Relaxed structures: HfTaFe4

Biaxial strain was applied to HfTaFe4 in the (0001) plane. Positive strain is tensile. The atoms and the rest of the lattice relaxed, so that the only stress is the imposed one.

HfTaFe4 (P63mc), -1.5% biaxial strain in the (0001) plane, spin-polarized, relaxed in PBE (VASP):
{"group": "P6_3mc", "cell": {"a": 4.79, "c": 8.017}, "sites": [["Fe", "2a", 0, 0, 0.4995], ["Fe", "6c", 0.1678, 0.3356, 0.2493], ["Hf", "2b", "1/3", "2/3", 0.9366], ["Ta", "2b", "1/3", "2/3", 0.5659]]}

HfTaFe4 (P63mc), -0.75% biaxial strain in the (0001) plane, spin-polarized, relaxed in PBE (VASP):
{"group": "P6_3mc", "cell": {"a": 4.827, "c": 7.97}, "sites": [["Fe", "2a", 0, 0, 0.4997], ["Fe", "6c", 0.168, 0.336, 0.2495], ["Hf", "2b", "1/3", "2/3", 0.9371], ["Ta", "2b", "1/3", "2/3", 0.5647]]}

HfTaFe4 (P63mc), +0.75% biaxial strain in the (0001) plane, spin-polarized, relaxed in PBE (VASP):
{"group": "P6_3mc", "cell": {"a": 4.9, "c": 7.898}, "sites": [["Fe", "2a", 0, 0, 0.0005], ["Fe", "6c", 0.1684, 0.3367, 0.2499], ["Hf", "2b", "1/3", "2/3", 0.9379], ["Ta", "2b", "1/3", "2/3", 0.5619]]}

HfTaFe4 (P63mc), +1.5% biaxial strain in the (0001) plane, spin-polarized, relaxed in PBE (VASP):
{"group": "P6_3mc", "cell": {"a": 4.936, "c": 7.863}, "sites": [["Fe", "2a", 0, 0, 0.0007], ["Fe", "6c", 0.1684, 0.3368, 0.2501], ["Hf", "2b", "1/3", "2/3", 0.9384], ["Ta", "2b", "1/3", "2/3", 0.5607]]}

HfTaFe4 (P63mc), +1.5% biaxial strain in the (0001) plane, other dimensions held, spin-polarized, relaxed in PBE (VASP):
{"group": "P6_3mc", "cell": {"a": 4.936, "c": 7.932}, "sites": [["Fe", "2a", 0, 0, 0.0007], ["Fe", "6c", 0.1683, 0.3366, 0.2501], ["Hf", "2b", "1/3", "2/3", 0.9383], ["Ta", "2b", "1/3", "2/3", 0.5608]]}
